Relaxed structures: YScN2

In YScN2, every Y atom was replaced by Al, Ga or In. Each began in the structure of YScN2, and the atoms and the lattice relaxed within its symmetry.

AlScN2 (P3m1), relaxed in PBEsol (Quantum ESPRESSO):
{"group": "P3m1", "cell": {"a": 3.026, "c": 14.739}, "sites": [["Al", "1a", 0, 0, 0.5037], ["Al", "1a", 0, 0, 0.9936], ["Al", "1c", "2/3", "1/3", 0.8358], ["N", "1a", 0, 0, 0.2485], ["N", "1a", 0, 0, 0.7593], ["N", "1b", "1/3", "2/3", 0.4271], ["N", "1b", "1/3", "2/3", 0.9146], ["N", "1c", "2/3", "1/3", 0.0699], ["N", "1c", "2/3", "1/3", 0.5806], ["Sc", "1b", "1/3", "2/3", 0.1592], ["Sc", "1b", "1/3", "2/3", 0.6699], ["Sc", "1c", "2/3", "1/3", 0.3379]]}

InScN2 (P3m1), held on the lattice of YScN2, relaxed in PBEsol (Quantum ESPRESSO):
{"group": "P3m1", "cell": {"a": 3.301, "c": 16.159}, "sites": [["In", "1a", 0, 0, 0.0038], ["In", "1a", 0, 0, 0.4987], ["In", "1c", "2/3", "1/3", 0.8305], ["N", "1a", 0, 0, 0.2512], ["N", "1a", 0, 0, 0.7432], ["N", "1b", "1/3", "2/3", 0.4114], ["N", "1b", "1/3", "2/3", 0.9171], ["N", "1c", "2/3", "1/3", 0.0909], ["N", "1c", "2/3", "1/3", 0.586], ["Sc", "1b", "1/3", "2/3", 0.1693], ["Sc", "1b", "1/3", "2/3", 0.6646], ["Sc", "1c", "2/3", "1/3", 0.3331]]}
